Relaxed structures: Ag2VAsO6

In Ag2VAsO6, every V atom was replaced by P, Nb or Ta. Each began in the structure of Ag2VAsO6, and the atoms and the lattice relaxed within its symmetry.

Ag2PAsO6 (P-1), relaxed in PBEsol:
{"group": "P-1", "cell": {"a": 5.961, "b": 6.592, "c": 6.711, "alpha": 92.11, "beta": 113.23, "gamma": 95.77}, "sites": [["Ag", "2i", 0.1814, 0.4744, 0.7], ["Ag", "2i", 0.1994, 0.6421, 0.1629], ["As", "2i", 0.3569, 0.1514, 0.1984], ["O", "2i", 0.0562, 0.1637, 0.5425], ["O", "2i", 0.1362, 0.986, 0.2335], ["O", "2i", 0.1734, 0.7719, 0.8419], ["O", "2i", 0.2874, 0.1579, 0.9225], ["O", "2i", 0.3975, 0.9775, 0.666], ["O", "2i", 0.4112, 0.3942, 0.3014], ["P", "2i", 0.1262, 0.9669, 0.7088]]}

Ag2NbAsO6 (P-1), relaxed in PBEsol:
{"group": "P-1", "cell": {"a": 6.348, "b": 6.703, "c": 7.451, "alpha": 64.79, "beta": 87.43, "gamma": 85.66}, "sites": [["Ag", "2i", 0.3864, 0.1125, 0.7941], ["Ag", "2i", 0.4342, 0.7193, 0.607], ["As", "2i", 0.1567, 0.649, 0.1889], ["Nb", "2i", 0.071, 0.1088, 0.2688], ["O", "2i", 0.0001, 0.1944, 0.7224], ["O", "2i", 0.0294, 0.4135, 0.2526], ["O", "2i", 0.1804, 0.7819, 0.9369], ["O", "2i", 0.2027, 0.9821, 0.522], ["O", "2i", 0.2909, 0.132, 0.1077], ["O", "2i", 0.3974, 0.5922, 0.2945]]}

Ag2TaAsO6 (P-1), relaxed in PBEsol:
{"group": "P-1", "cell": {"a": 6.406, "b": 6.673, "c": 7.452, "alpha": 64.84, "beta": 87.25, "gamma": 85.17}, "sites": [["Ag", "2i", 0.3911, 0.1134, 0.7995], ["Ag", "2i", 0.4431, 0.7299, 0.6028], ["As", "2i", 0.1547, 0.6455, 0.1906], ["O", "2i", 0.0033, 0.1963, 0.7216], ["O", "2i", 0.0267, 0.412, 0.2517], ["O", "2i", 0.1778, 0.7803, 0.9386], ["O", "2i", 0.198, 0.9804, 0.523], ["O", "2i", 0.2897, 0.1258, 0.1103], ["O", "2i", 0.3923, 0.586, 0.2965], ["Ta", "2i", 0.0642, 0.1062, 0.268]]}

Ag2TaAsO6 (P-1), held on the lattice of Ag2VAsO6, relaxed in r2SCAN:
{"group": "P-1", "cell": {"a": 6.376, "b": 6.424, "c": 7.099, "alpha": 64.13, "beta": 87.28, "gamma": 89.45}, "sites": [["Ag", "2i", 0.3992, 0.0951, 0.7889], ["Ag", "2i", 0.4237, 0.6746, 0.6803], ["As", "2i", 0.1497, 0.6544, 0.2012], ["O", "2i", 0.0008, 0.5856, 0.7023], ["O", "2i", 0.0066, 0.1553, 0.7589], ["O", "2i", 0.1878, 0.7515, 0.9391], ["O", "2i", 0.2079, 0.9846, 0.5178], ["O", "2i", 0.2948, 0.2299, 0.0763], ["O", "2i", 0.3714, 0.609, 0.3271], ["Ta", "2i", 0.0761, 0.131, 0.2637]]}

Ag2TaAsO6 (P-1), held on the lattice of Ag2VAsO6, relaxed in PBEsol:
{"group": "P-1", "cell": {"a": 6.323, "b": 6.405, "c": 7.191, "alpha": 116.31, "beta": 92.64, "gamma": 91.31}, "sites": [["Ag", "2i", 0.4135, 0.0963, 0.2168], ["Ag", "2i", 0.4349, 0.6335, 0.3668], ["As", "2i", 0.1502, 0.1638, 0.8033], ["O", "2i", 0.0045, 0.0848, 0.2914], ["O", "2i", 0.0135, 0.6616, 0.2473], ["O", "2i", 0.1927, 0.2681, 0.0652], ["O", "2i", 0.2052, 0.486, 0.4871], ["O", "2i", 0.2894, 0.7445, 0.9269], ["O", "2i", 0.3758, 0.1171, 0.6799], ["Ta", "2i", 0.0682, 0.6313, 0.7395]]}
